Crystal record: Li2CoVF7 (Imma)

The starting structure is that of Ag2NiCrF7 (Imma), with Cr replaced by V, Ni replaced by Co, and Ag replaced by Li.

Method
VASP relaxed the atoms and the lattice in PBE+U, with PBE PAW potentials (Li_sv, F, V_pv, Co), a 520 eV cutoff, Gaussian smearing of 0.05 eV, U = 3.25 eV on V d, U = 3.32 eV on Co d and 4×4×4 k-points along the computed cell's own vectors. r2SCAN was run once at that geometry, with no U, from the same starting spins. The spins are collinear and spin–orbit coupling is left out, so no moment has an orbital part. An atom's moment is the part within a sphere round it, so the atoms' moments needn't add up to the cell's. In a test, such moments on V to Ni lay typically 0.2 to 0.4 μB from measured ordered moments. In a test, a search of spin orders like the one below ended with antiparallel spins for three in four known antiferromagnets, and with parallel ones for seven in eight ferromagnets.

Computing times, on virtual CPUs of a shared Intel Xeon server
Method | k-points | Work | Runs | Total CPU time
PBE+U (VASP) | 4×4×4 | 1 cell of 22 atoms, relaxed | 6 | 26 h
r2SCAN (VASP) | 4×4×4 | 1 cell of 22 atoms, fixed geometry | 1 | 5 h
A total includes any relaxation, mostly from another method's geometry, and further runs for band edges, spin states, other properties or references, whose cells and meshes can differ.

A machine-learned potential finds that the relaxed structure, once disturbed, distorts and gains about 49 meV per atom or more. The PBE+U formation energy is against the pure elements, each relaxed by the same method but with no U on V or Co. It includes the fitted corrections of Wang et al. (2021) that the Materials Project uses: −0.462 eV for each F, −1.700 eV for each V and −1.638 eV for each Co. In a test on known compounds, such values lay typically 0.05 eV per atom from measured enthalpies, and over 0.18 in one case of ten. It doesn't show whether the crystal is stable against other compounds.

Results
Net spin moment of the 22-atom cell: PBE+U gives 2.00 μB, r2SCAN gives 2.00 μB
Formation energy: PBE+U gives −2.905 eV/atom
Volume: PBE+U gives 12.27 Å³ per atom

In PBE+U the state given has antiparallel spins that don't cancel, and a gap at the computed k-points. Its spins started with sizes of 3 μB on V and 4 μB on Co. The crystal was first relaxed from a start with parallel spins, and two other patterns of signs were then tried at that geometry. The lower lay 10 meV per atom of Co or V below the first state, so it was relaxed in its turn and is the one given. The first had parallel spins, with a net moment of 10.00 μB for this cell. An order that wasn't tried may lie lower. The relaxation kept the symmetry of the atoms and their starting spins. Any distortions of under 0.02 Å were then averaged out.

Structure
The crystal is orthorhombic, Imma (No. 74), with a = 7.638 Å, b = 10.294 Å, c = 6.867 Å. These and the sites are of the conventional cell, and the computed one has 22 atoms.

Element | Site | Position | Spin moment in PBE+U (μB) | Spin moment in r2SCAN (μB)
Li | 4a | 0, 0, 0 | 0.00 | 0.00
Li | 4c | 1/4, 1/4, 1/4 | 0.00 | 0.00
F | 8h | 0, 0.0866, 0.2373 | 0.03 | 0.04
F | 16j | 0.2135, 0.1221, 0.5472 | 0.02 | 0.03
F | 4e | 0, 3/4, 0.1677 | −0.02 | −0.04
V | 4d | 1/4, 1/4, 3/4 | −1.89 | −1.86
Co | 4b | 0, 0, 1/2 | 2.79 | 2.76